Crystal record: Ag2Zn3In3 (R32)

This crystal was modelled from Ag2Zn3Al3 (R32) by replacing Al by In.

Method
The geometry is from r2SCAN (500 eV cutoff) under symmetry constraints. Values from the hybrid HSE06 and PBEsol follow a separate relaxation.

Computing times, on virtual CPUs of a shared AMD EPYC server
Method | k-points | One run
r2SCAN | 7×7×7 | 86 s on 1 CPU
PBEsol | 7×7×7 | 45 s on 1 CPU
HSE06 | 6×6×6 | 2 min on 6 CPUs
One run is the wall time to compute the 8-atom cell from scratch, at fixed geometry with those k-points, plus any analysis of its bands, orbitals and charges, which differs between methods.

A machine-learned potential finds that this structure, once disturbed, distorts and gains at least 11 meV per atom. r2SCAN: This metal's shear constants change too much with the k-mesh or smearing to give. HSE06 tends to make a metal's bands too wide and its moments too large, so a GGA is often nearer to measurement. The density of states is a broadened average over interpolated bands, and can be 20% or more from the value at the Fermi level itself.

Structure
The crystal is trigonal (R32). Its primitive cell in extended XYZ format, in Å:
8
Lattice="3.7748 2.1794 3.089 -3.7748 2.1794 3.089 0 -4.3587 3.089" pbc="T T T"
In -1.881 0 4.634
In 0.94 -1.629 4.634
In 0.94 1.629 4.634
Zn -2.103 2.179 3.089
Zn -0.836 -2.911 3.089
Zn 2.939 0.731 3.089
Ag 0 0 2.278
Ag 0 0 6.989

Properties
Property | Method and value
Formation energy (eV/atom) | r2SCAN gives 0.063, HSE06 gives 0.018, PBEsol gives 0.046
Volume per atom (Å³) | r2SCAN gives 19.06, HSE06 gives 19.47, PBEsol gives 18.51
Density of states at E_F (states/eV per atom) | r2SCAN gives 0.21, HSE06 gives 0.14, PBEsol gives 0.21
Highest phonon at Γ (cm⁻¹) | HSE06 gives 220

It has no band gap in r2SCAN. It has none in HSE06 either. With 9×9×9 k-points in place of 7×7×7, r2SCAN gives a density of states at E_F of 0.25 states/eV per atom.

Stability
At 0 K, r2SCAN finds it unstable against strain. In r2SCAN it is unstable against its elements.